Orthorhombic WRhO4 from first principles

This crystal was derived from WCrO4 (Cmmm) by replacing Cr by Rh.

How was it computed?
We optimised the atoms and lattice with plane-wave PBEsol in our DFT code, keeping the symmetry. For comparison we relaxed it with the hybrid HSE06 (our DFT code) and the machine-learned potential PET-OMat-S.

Computing times, on virtual CPUs of a shared AMD EPYC server
Method | k-points | One run
PBEsol (our DFT code) | 7×7×7 | 52 s on 1 CPU
MGGAC (VASP) | 7×7×7 | not given
r2SCAN (our DFT code) | 7×7×7 | 33 s on 1 CPU
HSE06 (our DFT code) | 7×7×7 | 50 s on 8 CPUs
PET-OMat-S | n/a | under 1 s on 1 CPU
PBEsol+DMFT (w2dynamics) | 16×10×10 | not given
One run is the wall time to compute the 12-atom cell from scratch, at fixed geometry with those k-points, plus any analysis of its bands, orbitals and charges, which differs between methods. DMFT's k-points and times are for primitive cells, which can have fewer atoms, and one run covers its bands and all the iterations of its loop.

HSE06 tends to make a metal's bands too wide and its moments too large, so a GGA is often nearer to measurement. The density of states is a broadened average over interpolated bands, and can be 20% or more from the value at the Fermi level itself.

Where are the atoms?
The crystal is orthorhombic (Cmmm). Its 12-atom cell in POSCAR format:
WRhO4
1.0
3.2553 3.3382 -2.9745
3.2553 -3.3382 2.9745
-3.2553 -3.3382 -2.9745
O Rh W
8 2 2
Direct
0.9571 0.2071 0.75
0.5429 0.7929 0.75
0.5 0.6983 0.1983
0.5 0.3017 0.8017
0.4571 0.2071 0.25
0.0429 0.7929 0.25
0 0.6983 0.6983
0 0.3017 0.3017
0 0 0
0.5 0 0.5
0.25 0.5 0.75
0.75 0.5 0.25

What is known of its stability?
At 0 K, PET-OMat-S finds no imaginary vibration at the zone centre.

What does the calculation predict?
Property | Method and value
Formation energy (eV/atom) | PBEsol gives −1.563, HSE06 gives −1.539
Volume per atom (Å³) | PBEsol gives 10.77, HSE06 gives 10.76, PET-OMat-S gives 11.39
Bulk modulus (GPa) | PBEsol gives 263, PET-OMat-S gives 227
Density of states within 0.4 eV of E_F (states/eV per atom) | PBEsol gives 0.27, HSE06 gives 0.14
Shear modulus (GPa) | PBEsol gives 102, PET-OMat-S gives 92
Debye temperature from elasticity (K) | PBEsol gives 507, PET-OMat-S gives 486

It has no band gap in PBEsol, and the states at the Fermi level are mainly W d, Rh d and O p. It has none in HSE06 either. Dynamical mean-field theory (PBEsol+DMFT in w2dynamics; U = 4.5 eV and J = 0.67 eV on Rh d; a static U of 8 eV on O p) describes the paramagnet at 600 K. Such results depend on U and J, and some true Mott insulators stay metals. The paramagnet is a Fermi liquid. It has a mass enhancement of 1.0 and no large unscreened d moment.